Relaxed structures: Mg2SiO4

In Mg2SiO4, every Mg atom was replaced by Zn, Cd or Pb. Each began in the structure of Mg2SiO4, and the atoms and the lattice relaxed within its symmetry.

Cd2SiO4 (I4/mmm), held on the lattice of Mg2SiO4, relaxed in PBE (Quantum ESPRESSO):
{"group": "I4/mmm", "cell": {"a": 3.501, "c": 10.726}, "sites": [["Cd", "4e", 0, 0, 0.3511], ["O", "4c", 0, 0.5, 0], ["O", "4e", 0, 0, 0.16], ["Si", "2a", 0, 0, 0]]}
